Relaxed structures: MgTiO3

In MgTiO3, every Ti atom was replaced by Si or Sn. Each began in the structure of MgTiO3, and the atoms and the lattice relaxed within its symmetry.

MgTiO3 (R-3), relaxed in PBEsol (VASP):
{"group": "R-3", "cell": {"a": 5.05, "c": 13.853}, "sites": [["Mg", "6c", 0, 0, 0.355], ["O", "18f", 0.0182, 0.3726, 0.42], ["Ti", "6c", 0, 0, 0.1443]]}

MgSiO3 (R-3), relaxed in PBEsol (VASP):
{"group": "R-3", "cell": {"a": 4.748, "c": 13.577}, "sites": [["Mg", "6c", 0, 0, 0.36], ["O", "18f", 0.0119, 0.3813, 0.4261], ["Si", "6c", 0, 0, 0.1578]]}

MgSnO3 (R-3), held on the lattice of MgTiO3, relaxed in PBEsol (VASP):
{"group": "R-3", "cell": {"a": 5.05, "c": 13.853}, "sites": [["Mg", "6c", 0, 0, 0.3534], ["O", "18f", 0.0029, 0.3018, 0.2504], ["Sn", "6c", 0, 0, 0.1455]]}
